Relaxed structures: MgLi2SnTe4

Hydrostatic pressure was applied to MgLi2SnTe4. The atoms and the lattice relaxed at each pressure.

MgLi2SnTe4 (I-4), at 1 GPa, relaxed in HSE06 (our DFT code):
{"group": "I-4", "cell": {"a": 6.392, "c": 12.413}, "sites": [["Li", "2a", 0, 0, 0], ["Li", "2d", 0, 0.5, 0.75], ["Mg", "2b", 0, 0, 0.5], ["Sn", "2c", 0, 0.5, 0.25], ["Te", "8g", 0.2446, 0.2458, 0.1236]]}

MgLi2SnTe4 (I-4), at 1 GPa, relaxed in PBEsol (our DFT code):
{"group": "I-4", "cell": {"a": 6.346, "c": 12.321}, "sites": [["Li", "2a", 0, 0, 0], ["Li", "2d", 0, 0.5, 0.75], ["Mg", "2b", 0, 0, 0.5], ["Sn", "2c", 0, 0.5, 0.25], ["Te", "8g", 0.2415, 0.7546, 0.8772]]}

MgLi2SnTe4 (I-4), at 1 GPa, relaxed in r2SCAN (our DFT code):
{"group": "I-4", "cell": {"a": 6.411, "c": 12.418}, "sites": [["Li", "2a", 0, 0, 0], ["Li", "2d", 0, 0.5, 0.75], ["Mg", "2b", 0, 0, 0.5], ["Sn", "2c", 0, 0.5, 0.25], ["Te", "8g", 0.2452, 0.246, 0.1232]]}

MgLi2SnTe4 (I-4), at 1 GPa, relaxed in WC (SIESTA):
{"group": "I-4", "cell": {"a": 6.384, "c": 12.41}, "sites": [["Li", "2a", 0, 0, 0], ["Li", "2d", 0, 0.5, 0.75], ["Mg", "2b", 0, 0, 0.5], ["Sn", "2c", 0, 0.5, 0.25], ["Te", "8g", 0.2405, 0.7542, 0.8775]]}

MgLi2SnTe4 (I-4), at 2 GPa, relaxed in HSE06 (our DFT code):
{"group": "I-4", "cell": {"a": 6.314, "c": 12.322}, "sites": [["Li", "2a", 0, 0, 0], ["Li", "2d", 0, 0.5, 0.75], ["Mg", "2b", 0, 0, 0.5], ["Sn", "2c", 0, 0.5, 0.25], ["Te", "8g", 0.2422, 0.7545, 0.8766]]}

MgLi2SnTe4 (I-4), at 2 GPa, relaxed in PBEsol (our DFT code):
{"group": "I-4", "cell": {"a": 6.267, "c": 12.238}, "sites": [["Li", "2a", 0, 0, 0], ["Li", "2d", 0, 0.5, 0.75], ["Mg", "2b", 0, 0, 0.5], ["Sn", "2c", 0, 0.5, 0.25], ["Te", "8g", 0.2379, 0.7536, 0.8773]]}

MgLi2SnTe4 (I-4), at 2 GPa, relaxed in r2SCAN (our DFT code):
{"group": "I-4", "cell": {"a": 6.333, "c": 12.328}, "sites": [["Li", "2a", 0, 0, 0], ["Li", "2d", 0, 0.5, 0.75], ["Mg", "2b", 0, 0, 0.5], ["Sn", "2c", 0, 0.5, 0.25], ["Te", "8g", 0.2425, 0.7539, 0.8769]]}

MgLi2SnTe4 (I-4), at 2 GPa, relaxed in WC (SIESTA):
{"group": "I-4", "cell": {"a": 6.301, "c": 12.326}, "sites": [["Li", "2a", 0, 0, 0], ["Li", "2d", 0, 0.5, 0.75], ["Mg", "2b", 0, 0, 0.5], ["Sn", "2c", 0, 0.5, 0.25], ["Te", "8g", 0.2368, 0.7532, 0.8776]]}

MgLi2SnTe4 (I-4), at 3 GPa, relaxed in HSE06 (our DFT code):
{"group": "I-4", "cell": {"a": 6.245, "c": 12.244}, "sites": [["Li", "2a", 0, 0, 0], ["Li", "2d", 0, 0.5, 0.75], ["Mg", "2b", 0, 0, 0.5], ["Sn", "2c", 0, 0.5, 0.25], ["Te", "8g", 0.2391, 0.7536, 0.8767]]}

MgLi2SnTe4 (I-4), at 3 GPa, relaxed in PBEsol (our DFT code):
{"group": "I-4", "cell": {"a": 6.197, "c": 12.167}, "sites": [["Li", "2a", 0, 0, 0], ["Li", "2d", 0, 0.5, 0.75], ["Mg", "2b", 0, 0, 0.5], ["Sn", "2c", 0, 0.5, 0.25], ["Te", "8g", 0.2348, 0.7527, 0.8774]]}

MgLi2SnTe4 (I-4), at 3 GPa, relaxed in r2SCAN (our DFT code):
{"group": "I-4", "cell": {"a": 6.264, "c": 12.251}, "sites": [["Li", "2a", 0, 0, 0], ["Li", "2d", 0, 0.5, 0.75], ["Mg", "2b", 0, 0, 0.5], ["Sn", "2c", 0, 0.5, 0.25], ["Te", "8g", 0.2395, 0.7531, 0.877]]}

MgLi2SnTe4 (I-4), at 3 GPa, relaxed in WC (SIESTA):
{"group": "I-4", "cell": {"a": 6.227, "c": 12.265}, "sites": [["Li", "2a", 0, 0, 0], ["Li", "2d", 0, 0.5, 0.75], ["Mg", "2b", 0, 0, 0.5], ["Sn", "2c", 0, 0.5, 0.25], ["Te", "8g", 0.2335, 0.752, 0.8775]]}
